Crystal record: CuAg8 (I4/mmm)

CuAg8 was built from PdAg8 (I4/mmm) by replacing Pd by Cu.

How was it computed?
The geometry is from r2SCAN (500 eV cutoff) under symmetry constraints. Values from the hybrid HSE06, PBEsol and the machine-learned potential MACE-MPA-0 follow a separate relaxation.

Computing times, on virtual CPUs of a shared AMD EPYC server
Method | k-points | One run
r2SCAN | 8×8×8 | 76 s on 1 CPU
PBEsol | 8×8×8 | 1.9 min on 1 CPU
r2SCAN+rVV10 | 8×8×8 | 37 s on 1 CPU
HSE06 | 8×8×8 | 43 s on 16 CPUs
MACE-MPA-0 | n/a | under 1 s on 1 CPU
One run is the wall time to compute the 9-atom cell from scratch, at fixed geometry with those k-points, plus any analysis of its bands, orbitals and charges, which differs between methods.

HSE06 tends to make a metal's bands too wide and its moments too large, so a GGA is often nearer to measurement. The density of states is a broadened average over interpolated bands, and can be 20% or more from the value at the Fermi level itself.

Where are the atoms?
{"space_group": "I4/mmm (No. 139)", "abc_angstrom": [8.594, 8.594, 4.063], "angles": [90, 90, 90], "sites": [["Cu", "2a", 0, 0, 0], ["Ag", "8h", 0.3371, 0.3371, 0], ["Ag", "8i", 0, 0.3294, 0]]}

What does the calculation predict?
Property | r2SCAN | HSE06 | PBEsol | MACE-MPA-0
Formation energy (eV/atom) | 0.041 | 0.026 | 0.035 | 0.036
Volume per atom (Å³) | 16.67 | 17.13 | 16.11 | 17.42
Bulk modulus (GPa) | n/a | n/a | 123 | 86
Density of states at E_F (states/eV per atom) | 0.24 | 0.22 | 0.25 | n/a
Highest phonon at Γ (cm⁻¹) | 159 | n/a | 169 | 141

It has no band gap in r2SCAN, and the states at the Fermi level are mainly Ag s and Ag p. It has none in HSE06 either. With 11×11×11 k-points in place of 8×8×8, r2SCAN gives a density of states at E_F of 0.27 states/eV per atom.

What is known of its stability?
At 0 K, r2SCAN finds no imaginary vibration at the zone centre. In r2SCAN it is unstable against its elements.